Tetragonal Ga2O2Se from first principles

Ga2O2Se was built from Bi2O2Se (I4/mmm) by replacing Bi by Sc, then replacing Sc by Ga.

Structure relaxed by PBEsol in a DFT program. Relaxed separately: the machine-learned potential MACE-MPA-0.

Computing times, on virtual CPUs of a shared Intel Xeon (Granite Rapids) server
Method | k-points | One run
PBEsol | 11×11×11 | 29 s on 1 CPU
HSE06 | 6×6×6 | 2.1 min on 1 CPU
MACE-MPA-0 | n/a | under 1 s on 1 CPU
One run is the wall time to compute the 5-atom cell from scratch, at fixed geometry with those k-points, plus any analysis of its bands, orbitals and charges, which differs between methods.

A machine-learned potential finds that this structure, once disturbed, distorts and gains at least 350 meV per atom. The density of states is a broadened average over interpolated bands, and can be 20% or more from the value at the Fermi level itself.

The crystal is tetragonal (I4/mmm). Its primitive cell in fractional coordinates:
a, b, c = 5.875, 5.875, 5.875 Å; α, β, γ = 145.09°, 145.09°, 50.2°
O 0.25 0.75 0.5
O 0.75 0.25 0.5
Se 0 0 0
Ga 0.3369 0.3369 0
Ga 0.6631 0.6631 0

Property | PBEsol | MACE-MPA-0
Formation energy (eV/atom) | −0.984 | −1.054
Volume per atom (Å³) | 13.22 | 13.89
Density of states at E_F (states/eV per atom) | 0.18 | n/a
Highest phonon at Γ (cm⁻¹) | 640 | 651

It has no band gap in PBEsol, and the states at the Fermi level are mainly Se p.

At 0 K, PBEsol finds it unstable against strain.